Crystal record: Ho2MnSe4 (I-42d)

The starting structure is that of CaNd2S4 (I-42d), with Nd replaced by Ho, Ca replaced by Mn, and S replaced by Se.

Method
VASP relaxed the atoms and the lattice in PBE, with PBE PAW potentials (Mn_pv, Se, Ho_3), a 520 eV cutoff, Gaussian smearing of 0.05 eV and 4×4×4 k-points along the computed cell's own vectors. The spins are collinear and spin–orbit coupling is left out, so no moment has an orbital part. An atom's moment is the part within a sphere round it, so the atoms' moments needn't add up to the cell's. In a test, such moments on V to Ni lay typically 0.2 to 0.4 μB from measured ordered moments. In a test, a search of spin orders like the one below ended with antiparallel spins for three in four known antiferromagnets, and with parallel ones for seven in eight ferromagnets.

Computing times, on virtual CPUs of a shared Intel Xeon server
Method | k-points | Work | Runs | Total CPU time
PBE (VASP) | 4×4×4 | 1 cell of 14 atoms, relaxed | 18 | 5.8 h
A total includes any relaxation, mostly from another method's geometry, and further runs for band edges, spin states, other properties or references, whose cells and meshes can differ.

The atoms moved far, or the cell changed much in shape, as it relaxed. So its bonds may not be those of the starting structure. The 4f electrons of Ho are frozen in the core, as in Ho³⁺, so no computed moment includes theirs. By Hund's rules the free ion has 10 μB, from spin and orbit together, and a crystal's field can lower that. The PBE formation energy is against the pure elements, each relaxed by the same method. It includes the fitted corrections of Wang et al. (2021) that the Materials Project uses: −0.472 eV for each Se. In a test on known compounds, such values lay typically 0.05 eV per atom from measured enthalpies, and over 0.18 in one case of ten. It doesn't show whether the crystal is stable against other compounds.

Results
Net spin moment of the 14-atom cell, without the 4f electrons of Ho: PBE gives 0.00 μB
Formation energy: PBE gives −1.697 eV/atom
Volume: PBE gives 27.51 Å³ per atom

In PBE the state given has antiparallel spins that cancel, and a gap at the computed k-points. Its spins started with sizes of 5 μB on Mn. The crystal was first relaxed from a start with parallel spins, and two other patterns of signs were then tried at that geometry. The lower lay 19 meV per atom of Mn below the first state, so it was relaxed in its turn and is the one given. The first had parallel spins, with a net moment of 10.00 μB for this cell. An order that wasn't tried may lie lower. The relaxation kept the symmetry of the atoms and their starting spins. Any distortions of under 0.02 Å were then averaged out.

Structure
The crystal is tetragonal (I-42d). Its 14-atom cell in extended XYZ format, in Å:
14
Lattice="-4.7865 4.7865 4.2021 4.7865 -4.7865 4.2021 4.7865 4.7865 -4.2021" pbc="T T T"
Mn 0 0 4.202
Mn 4.787 0 2.101
Se 5.242 2.304 3.114
Se 2.304 0.456 5.215
Se 7.091 -0.456 1.088
Se 2.482 4.331 1.013
Se -0.456 2.304 3.189
Se 5.242 2.482 -1.013
Se 2.482 0.456 1.088
Se 4.331 -2.304 3.114
Ho 2.463 -2.393 5.253
Ho 2.393 2.323 -1.051
Ho 2.323 7.18 1.051
Ho 2.393 2.463 3.152

Spin moments in μB, without the 4f electrons of Ho, in the same order of atoms:
PBE: 4.19 −4.19 −0.02 0.02 −0.02 0.02 0.02 0.02 −0.02 −0.02 0.00 0.00 0.00 0.00